Rb2K2BeP2 (R-3m)

Rb2K2BeP2 was modelled from Rb2K2BeAs2 (R-3m) by replacing As by P.

Method
The geometry is from HSE06 (our DFT code, 420 eV cutoff) under symmetry constraints. Single-point runs followed with SCAN (GPAW). Values from r2SCAN (our DFT code) and the machine-learned potential PET-OMAD-S follow a separate relaxation.

Computing times, on virtual CPUs of a shared AMD EPYC server
Method | k-points | One run
HSE06 (our DFT code) | 5×5×5 | 44 s on 2 CPUs
r2SCAN (our DFT code) | 5×5×5 | 30 s on 1 CPU
SCAN (GPAW) | 5×5×5 | not given
TM (VASP) | 5×5×5 | not given
PBE0 (our DFT code) | 3×3×3 | 31 s on 1 CPU
PET-OMAD-S | n/a | under 1 s on 1 CPU
One run is the wall time to compute the 7-atom cell from scratch, at fixed geometry with those k-points, plus any analysis of its bands, orbitals and charges, which differs between methods. Semilocal runs correct the energies, forces and stresses of PBE0 (our DFT code) for a coarse k-mesh, and a single run's time leaves them out.

The formation energy's elemental references include orthorhombic P.

Structure
The crystal is trigonal (R-3m). Its primitive cell in POSCAR format:
Rb2K2BeP2
1.0
-5.6528 0 0
2.8264 -4.8955 0
2.8264 1.6318 8.7111
Be K P Rb
1 2 2 2
Direct
0 0 0
0.7495 0.3747 0.1242
0.2505 0.6253 0.8758
0.152 0.076 0.228
0.848 0.924 0.772
0.4173 0.2087 0.626
0.5827 0.7913 0.374

Stability
At 0 K, HSE06 finds no imaginary vibration at the zone centre.

Properties
Band gap (eV): HSE06 gives 1.61, r2SCAN gives 1.34, SCAN gives 1.29
Formation energy (eV/atom): HSE06 gives −0.410, r2SCAN gives −0.503, PET-OMAD-S gives −0.346
Volume per atom (Å³): HSE06 gives 34.44, r2SCAN gives 34.32, PET-OMAD-S gives 33.28
Bulk modulus (GPa): PET-OMAD-S gives 17
Harmonic-mean electron mass (m_e): r2SCAN gives 0.320, SCAN gives 0.317
Harmonic-mean hole mass (m_e): r2SCAN gives 1.95, SCAN gives 1.97
Shear modulus (GPa): PET-OMAD-S gives 6

In HSE06 the gap is indirect. PBE0 typically makes a semiconductor's gap 0.5 eV too wide. The hybrid PBE0 in our DFT code disagrees on the band gap, giving 2.28 eV. Local-orbital PBEsol in the program GPAW disagrees on the band gap, giving 0.68 eV.